Relaxed structures: Ti2WRu

Films of Ti2WRu with (110) faces were cut to different thicknesses. Each has the bulk's composition, and bare surfaces. The in-plane lattice was held at the bulk's, and all atoms relaxed.

Ti2WRu (P4/mmm), relaxed in r2SCAN:
{"group": "P4/mmm", "cell": {"a": 3.092, "c": 6.332}, "sites": [["Ru", "1d", 0.5, 0.5, 0.5], ["Ti", "2g", 0, 0, 0.2589], ["W", "1c", 0.5, 0.5, 0]]}

Ti2WRu (P4/mmm), relaxed in PBEsol:
{"group": "P4/mmm", "cell": {"a": 3.073, "c": 6.273}, "sites": [["Ru", "1d", 0.5, 0.5, 0.5], ["Ti", "2g", 0, 0, 0.2583], ["W", "1c", 0.5, 0.5, 0]]}

Ti2WRu (P4/mmm), relaxed in r2SCAN+SOC:
{"group": "P4/mmm", "cell": {"a": 3.091, "c": 6.334}, "sites": [["Ru", "1d", 0.5, 0.5, 0.5], ["Ti", "2g", 0, 0, 0.259], ["W", "1c", 0.5, 0.5, 0]]}

The (110) surface of Ti2WRu (P4/mmm), 4.3 Å film, relaxed in r2SCAN:
8
Lattice="6.3317 0 0 0 4.3724 0 0 0 15.1734" pbc="T T F"
Ti 1.771 2.186 6.396
Ti 4.56 2.186 6.396
Ru 3.166 0 6.658
W 0 0 6.905
W 0 2.186 8.268
Ru 3.166 2.186 8.515
Ti 1.771 0 8.777
Ti 4.56 0 8.777

The (110) surface of Ti2WRu (P4/mmm), 4.3 Å film, relaxed in PBEsol:
8
Lattice="6.2731 0 0 0 4.3463 0 0 0 15.1734" pbc="T T F"
Ti 1.739 2.173 6.4
Ti 4.534 2.173 6.4
Ru 3.137 0 6.667
W 0 0 6.897
W 0 2.173 8.276
Ru 3.137 2.173 8.506
Ti 1.739 0 8.773
Ti 4.534 0 8.773

The (110) surface of Ti2WRu (P4/mmm), 4.3 Å film, relaxed in r2SCAN+SOC:
8
Lattice="6.3339 0 0 0 4.3711 0 0 0 15.1734" pbc="T T F"
Ti 1.769 2.186 6.399
Ti 4.565 2.186 6.399
Ru 3.167 0 6.657
W 0 0 6.901
W 0 2.186 8.272
Ru 3.167 2.186 8.517
Ti 1.769 0 8.774
Ti 4.565 0 8.774

The (110) surface of Ti2WRu (P4/mmm), 6.5 Å film, relaxed in r2SCAN:
12
Lattice="6.3317 0 0 0 4.3724 0 0 0 17.3467" pbc="T T F"
W 0 0 6.494
Ti 1.631 2.186 6.52
Ti 4.701 2.186 6.52
Ru 3.166 0 6.612
Ti 1.61 0 8.673
Ti 4.722 0 8.673
W 0 2.186 8.673
Ru 3.166 2.186 8.673
Ru 3.166 0 10.735
Ti 1.631 2.186 10.826
Ti 4.701 2.186 10.826
W 0 0 10.853

The (110) surface of Ti2WRu (P4/mmm), 6.5 Å film, relaxed in PBEsol:
12
Lattice="6.2731 0 0 0 4.3463 0 0 0 17.3467" pbc="T T F"
W 0 0 6.535
Ti 1.62 2.173 6.522
Ti 4.653 2.173 6.522
Ru 3.137 0 6.632
Ti 1.595 0 8.673
Ti 4.678 0 8.673
W 0 2.173 8.673
Ru 3.137 2.173 8.673
Ru 3.137 0 10.715
W 0 0 10.812
Ti 1.62 2.173 10.825
Ti 4.653 2.173 10.825

The (110) surface of Ti2WRu (P4/mmm), 6.5 Å film, relaxed in r2SCAN+SOC:
12
Lattice="6.3339 0 0 0 4.3711 0 0 0 17.3467" pbc="T T F"
W 0 0 6.517
Ti 1.638 2.186 6.515
Ti 4.696 2.186 6.515
Ru 3.167 0 6.61
Ti 1.615 0 8.673
Ti 4.719 0 8.673
W 0 2.186 8.673
Ru 3.167 2.186 8.673
Ru 3.167 0 10.737
W 0 0 10.83
Ti 1.638 2.186 10.832
Ti 4.696 2.186 10.832

The (110) surface of Ti2WRu (P4/mmm), 8.7 Å film, relaxed in r2SCAN:
16
Lattice="6.3317 0 0 0 4.3724 0 0 0 19.5201" pbc="T T F"
W 0 0 6.522
Ti 1.643 2.186 6.532
Ti 4.689 2.186 6.532
Ru 3.166 0 6.588
W 0 2.186 8.65
Ti 1.619 0 8.665
Ti 4.713 0 8.665
Ru 3.166 2.186 8.657
W 0 0 10.87
Ru 3.166 0 10.863
Ti 1.619 2.186 10.855
Ti 4.713 2.186 10.855
Ru 3.166 2.186 12.932
Ti 1.643 0 12.988
Ti 4.689 0 12.988
W 0 2.186 12.998

The (110) surface of Ti2WRu (P4/mmm), 8.7 Å film, relaxed in PBEsol:
16
Lattice="6.2731 0 0 0 4.3463 0 0 0 19.5201" pbc="T T F"
Ti 1.627 2.173 6.544
Ti 4.646 2.173 6.544
W 0 0 6.551
Ru 3.137 0 6.614
Ti 1.6 0 8.672
Ti 4.673 0 8.672
W 0 2.173 8.658
Ru 3.137 2.173 8.663
Ti 1.6 2.173 10.848
Ti 4.673 2.173 10.848
W 0 0 10.862
Ru 3.137 0 10.857
Ru 3.137 2.173 12.906
Ti 1.627 0 12.977
Ti 4.646 0 12.977
W 0 2.173 12.969

The (110) surface of Ti2WRu (P4/mmm), 8.7 Å film, relaxed in r2SCAN+SOC:
16
Lattice="6.3339 0 0 0 4.3711 0 0 0 19.5201" pbc="T T F"
Ti 1.646 2.186 6.524
Ti 4.688 2.186 6.524
W 0 0 6.554
Ru 3.167 0 6.593
W 0 2.186 8.642
Ti 1.624 0 8.669
Ti 4.709 0 8.669
Ru 3.167 2.186 8.656
W 0 0 10.878
Ru 3.167 0 10.864
Ti 1.624 2.186 10.851
Ti 4.709 2.186 10.851
Ru 3.167 2.186 12.927
Ti 1.646 0 12.996
Ti 4.688 0 12.996
W 0 2.186 12.966

The (110) surface of Ti2WRu (P4/mmm), 10.9 Å film, relaxed in r2SCAN:
20
Lattice="6.3317 0 0 0 4.3724 0 0 0 21.6935" pbc="T T F"
Ti 1.658 2.186 6.5
Ti 4.674 2.186 6.5
W 0 0 6.591
Ru 3.166 0 6.593
W 0 2.186 8.619
Ru 3.166 2.186 8.65
Ti 1.63 0 8.677
Ti 4.702 0 8.677
W 0 0 10.847
Ru 3.166 0 10.847
Ti 1.624 2.186 10.847
Ti 4.708 2.186 10.847
Ti 1.63 0 13.016
Ti 4.702 0 13.016
Ru 3.166 2.186 13.044
W 0 2.186 13.075
W 0 0 15.103
Ru 3.166 0 15.1
Ti 1.658 2.186 15.193
Ti 4.674 2.186 15.193

The (110) surface of Ti2WRu (P4/mmm), 10.9 Å film, relaxed in PBEsol:
20
Lattice="6.2731 0 0 0 4.3463 0 0 0 21.6935" pbc="T T F"
Ti 1.636 2.173 6.524
Ti 4.637 2.173 6.524
W 0 0 6.597
Ru 3.137 0 6.624
W 0 2.173 8.637
Ti 1.607 0 8.686
Ti 4.666 0 8.686
Ru 3.137 2.173 8.662
W 0 0 10.847
Ru 3.137 0 10.847
Ti 1.607 2.173 10.847
Ti 4.667 2.173 10.847
Ti 1.607 0 13.007
Ti 4.666 0 13.007
Ru 3.137 2.173 13.031
W 0 2.173 13.056
W 0 0 15.096
Ru 3.137 0 15.07
Ti 1.636 2.173 15.17
Ti 4.637 2.173 15.17

The (110) surface of Ti2WRu (P4/mmm), 10.9 Å film, relaxed in r2SCAN+SOC:
20
Lattice="6.3339 0 0 0 4.3711 0 0 0 21.6935" pbc="T T F"
Ti 1.66 2.186 6.495
Ti 4.674 2.186 6.495
W 0 0 6.603
Ru 3.167 0 6.592
W 0 2.186 8.612
Ti 1.635 0 8.679
Ti 4.699 0 8.679
Ru 3.167 2.186 8.65
W 0 0 10.847
Ru 3.167 0 10.847
Ti 1.622 2.186 10.847
Ti 4.712 2.186 10.847
Ti 1.635 0 13.014
Ti 4.699 0 13.014
Ru 3.167 2.186 13.043
W 0 2.186 13.082
W 0 0 15.091
Ru 3.167 0 15.102
Ti 1.66 2.186 15.199
Ti 4.674 2.186 15.199
